Computed properties of MgTiRhAl (F-43m)

This crystal was modelled from MgTiRhGa (F-43m) by replacing Ga by Al.

Method
We optimised the atoms and lattice with plane-wave r2SCAN in VASP, keeping the symmetry. We then ran the hybrid HSE06 (VASP) on the result.

Computing times, on virtual CPUs of a shared Intel Xeon server
Method | k-points | One run
r2SCAN (VASP) | 8×8×8 | not given
TM (VASP) | 8×8×8 | not given
LAK (VASP) | 8×8×8 | not given
HSE06 (VASP) | 4×4×4 | not given
TPSSh (VASP) | 4×4×4 | not given
PBEsol+DMFT (w2dynamics) | 16×16×16 | 6.4 min on 8 CPUs
One run is the wall time to compute the 4-atom cell from scratch, at fixed geometry with those k-points, plus any analysis of its bands, orbitals and charges, which differs between methods. DMFT's k-points and times are for primitive cells, which can have fewer atoms, and one run covers its bands and all the iterations of its loop.

A mobility here is the drift mobility that phonons alone allow, with no impurities, defects or alloy disorder; a Hall mobility can be 0.6 to 2 times that. It is from the Boltzmann equation at the r2SCAN geometry, with bands fitted to a separate HSE06 run and spin–orbit coupling added. The phonons and couplings are PBEsol's, as the program for them takes no meta-GGA. The phonons are adjusted to match the speeds of sound and zone-centre vibrations of r2SCAN (VASP), and PBEsol's permittivity is lowered by a rule tuned to measured ones. In tests with r2SCAN the mobility was 0.7 to 1.2 times the highest measured one for the purest crystals (Si, Ge, GaAs and InP). Across 33 crystals this ratio was typically 1.3, as it was with PBEsol, and between 0.8 and 5 in four cases out of five. A change of under about 10% can be numerical.

Structure
The crystal is cubic (F-43m). Its primitive cell in extended XYZ format, in Å:
4
Lattice="0 3.1131 3.1131 3.1131 0 3.1131 3.1131 3.1131 0" pbc="T T T"
Mg 0 0 0
Ti 4.67 4.67 4.67
Al 1.557 1.557 1.557
Rh 3.113 3.113 3.113

Properties
Band gap (eV): r2SCAN gives 0.87, HSE06 gives 1.12
Formation energy (eV/atom): r2SCAN gives −0.622
Volume per atom (Å³): r2SCAN gives 15.09
Electron mobility at 300 K (mean over directions), in cm²/(V s): r2SCAN gives 43.7

In r2SCAN the gap is indirect; the valence edge is mainly Ti d and Rh d; the conduction edge is mainly Rh d and Ti d. Dynamical mean-field theory (PBEsol+DMFT in w2dynamics; U = 4.5 eV and J = 0.67 eV on Rh d; U = 3.7 eV and J = 0.57 eV on Ti d) describes the paramagnet at 600 K. Such results depend on U and J, and a gap is typically 0.6 eV off. The paramagnet is an insulator, whose states are 66% Ti and Rh d just below the gap and 86% just above. It has a gap of about 0.6 eV and no large unscreened d moment.

Stability
At 0 K, r2SCAN finds no imaginary vibration at the zone centre.